Relaxed structures: Sn3SiO8

In Sn3SiO8, every Sn atom was replaced by Ti, Ge or Zr. Each began in the structure of Sn3SiO8, and the atoms and the lattice relaxed within its symmetry.

Sn3SiO8 (R-3), relaxed in LDA (GPAW):
{"group": "R-3", "cell": {"a": 6.834, "c": 8.717}, "sites": [["O", "6c", 0, 0, 0.1426], ["O", "18f", 0.052, 0.2498, 0.6082], ["Si", "3b", 0, 0, 0.5], ["Sn", "9d", 0, 0.5, 0.5]]}

Sn3SiO8 (R-3), relaxed in SCAN (GPAW):
{"group": "R-3", "cell": {"a": 6.874, "c": 8.774}, "sites": [["O", "6c", 0, 0, 0.1428], ["O", "18f", 0.0519, 0.2494, 0.6081], ["Si", "3b", 0, 0, 0.5], ["Sn", "9d", 0, 0.5, 0.5]]}

Ti3SiO8 (R-3), unstable to distortion according to a learned potential, relaxed in PBEsol (ABINIT):
{"group": "R-3", "cell": {"a": 6.619, "c": 8.445}, "sites": [["O", "6c", 0, 0, 0.1492], ["O", "18f", 0.0594, 0.2561, 0.6115], ["Si", "3b", 0, 0, 0.5], ["Ti", "9d", 0, 0.5, 0.5]]}

Ti3SiO8 (R-3), unstable to distortion according to a learned potential, relaxed in LDA (GPAW):
{"group": "R-3", "cell": {"a": 6.587, "c": 8.396}, "sites": [["O", "6c", 0, 0, 0.1492], ["O", "18f", 0.0586, 0.2565, 0.6116], ["Si", "3b", 0, 0, 0.5], ["Ti", "9d", 0, 0.5, 0.5]]}

Ti3SiO8 (R-3), unstable to distortion according to a learned potential, relaxed in PBE (CP2K):
{"group": "R-3", "cell": {"a": 6.7, "c": 8.549}, "sites": [["O", "6c", 0, 0, 0.1489], ["O", "18f", 0.0599, 0.2558, 0.6113], ["Si", "3b", 0, 0, 0.5], ["Ti", "9d", 0, 0.5, 0.5]]}

Ge3SiO8 (R-3), relaxed in PBE (CP2K):
{"group": "R-3", "cell": {"a": 6.621, "c": 8.315}, "sites": [["Ge", "9d", 0, 0.5, 0.5], ["O", "6c", 0, 0, 0.1489], ["O", "18f", 0.0443, 0.2583, 0.6115], ["Si", "3b", 0, 0, 0.5]]}

Zr3SiO8 (R-3m), unstable to distortion according to a learned potential, relaxed in PBEsol (ABINIT):
{"group": "R-3m", "cell": {"a": 6.898, "c": 9.051}, "sites": [["O", "6c", 0, 0, 0.1589], ["O", "18h", 0.069, 0.5345, 0.2677], ["Si", "3b", 0, 0, 0.5], ["Zr", "9d", 0, 0.5, 0.5]]}

Zr3SiO8 (R-3m), unstable to distortion according to a learned potential, relaxed in LDA (GPAW):
{"group": "R-3m", "cell": {"a": 6.827, "c": 8.984}, "sites": [["O", "6c", 0, 0, 0.1627], ["O", "18h", 0.0663, 0.5332, 0.2674], ["Si", "3b", 0, 0, 0.5], ["Zr", "9d", 0, 0.5, 0.5]]}

Zr3SiO8 (R-3m), unstable to distortion according to a learned potential, relaxed in SCAN (GPAW):
{"group": "R-3m", "cell": {"a": 6.906, "c": 9.062}, "sites": [["O", "6c", 0, 0, 0.1569], ["O", "18h", 0.0704, 0.5352, 0.2682], ["Si", "3b", 0, 0, 0.5], ["Zr", "9d", 0, 0.5, 0.5]]}

Zr3SiO8 (R-3m), unstable to distortion according to a learned potential, relaxed in PBE (CP2K):
{"group": "R-3m", "cell": {"a": 6.99, "c": 9.158}, "sites": [["O", "6c", 0, 0, 0.1566], ["O", "18h", 0.0702, 0.5351, 0.268], ["Si", "3b", 0, 0, 0.5], ["Zr", "9d", 0, 0.5, 0.5]]}

Ti3SiO8 (R-3), held on the lattice of Sn3SiO8, relaxed in PBEsol (ABINIT):
{"group": "R-3", "cell": {"a": 6.911, "c": 8.821}, "sites": [["O", "6c", 0, 0, 0.152], ["O", "18f", 0.0669, 0.2571, 0.6108], ["Si", "3b", 0, 0, 0.5], ["Ti", "9d", 0, 0.5, 0.5]]}

Ti3SiO8 (R-3), held on the lattice of Sn3SiO8, relaxed in LDA (GPAW):
{"group": "R-3", "cell": {"a": 6.836, "c": 8.712}, "sites": [["O", "6c", 0, 0, 0.1519], ["O", "18f", 0.0652, 0.2576, 0.6109], ["Si", "3b", 0, 0, 0.5], ["Ti", "9d", 0, 0.5, 0.5]]}

Ti3SiO8 (R-3), held on the lattice of Sn3SiO8, relaxed in PBE (CP2K):
{"group": "R-3", "cell": {"a": 7.017, "c": 8.99}, "sites": [["O", "6c", 0, 0, 0.1521], ["O", "18f", 0.0681, 0.2569, 0.6104], ["Si", "3b", 0, 0, 0.5], ["Ti", "9d", 0, 0.5, 0.5]]}
